Relaxed structures: Na6Cl5Br

One point defect at a time was put into Na6Cl5Br: Na vacancy (site 3 of 4); Na vacancy (site 4 of 4). The perfect cell has 24 atoms. Its lattice was held, and the atoms relaxed.

Na6Cl5Br (P2/m), relaxed in PBE (VASP):
{"group": "P2/m", "cell": {"a": 5.751, "b": 5.748, "c": 9.078, "beta": 108.46}, "sites": [["Br", "1e", 0.5, 0.5, 0], ["Cl", "1a", 0, 0, 0], ["Cl", "2m", 0.3314, 0, 0.6639], ["Cl", "2n", 0.1669, 0.5, 0.3327], ["Na", "1b", 0, 0.5, 0], ["Na", "1d", 0.5, 0, 0], ["Na", "2m", 0.1672, 0, 0.3319], ["Na", "2n", 0.3272, 0.5, 0.6564]]}

A neutral Na vacancy (site 3 of 4) in Na6Cl5Br (P2/m), 24-atom cell, spin-polarized, relaxed in PBE (VASP):
{"group": "C2/m", "cell": {"a": 11.502, "b": 11.496, "c": 9.078, "beta": 108.46}, "sites": [["Br", "4g", 0, 0.2375, 0], ["Cl", "4i", 0.083, 0.5, 0.334], ["Cl", "4i", 0.0874, 0, 0.3502], ["Cl", "4i", 0.237, 0.5, 0.9983], ["Cl", "8j", 0.1673, 0.2509, 0.669], ["Na", "2b", 0, 0.5, 0], ["Na", "4e", 0.25, 0.25, 0], ["Na", "4i", 0.165, 0, 0.6768], ["Na", "4i", 0.1715, 0.5, 0.6702], ["Na", "8j", 0.0861, 0.2471, 0.3447]]}

A neutral Na vacancy (site 4 of 4) in Na6Cl5Br (P2/m), 24-atom cell, spin-polarized, relaxed in PBE (VASP):
{"group": "C2/m", "cell": {"a": 11.502, "b": 11.496, "c": 9.078, "beta": 108.46}, "sites": [["Br", "4i", 0.2391, 0, 0.003], ["Cl", "4g", 0, 0.2629, 0], ["Cl", "4i", 0.0822, 0.5, 0.33], ["Cl", "4i", 0.0865, 0, 0.3435], ["Cl", "8j", 0.1662, 0.2505, 0.6652], ["Na", "2b", 0, 0.5, 0], ["Na", "4e", 0.25, 0.25, 0], ["Na", "4i", 0.1616, 0, 0.6608], ["Na", "4i", 0.1662, 0.5, 0.6532], ["Na", "8j", 0.0822, 0.2461, 0.3288]]}
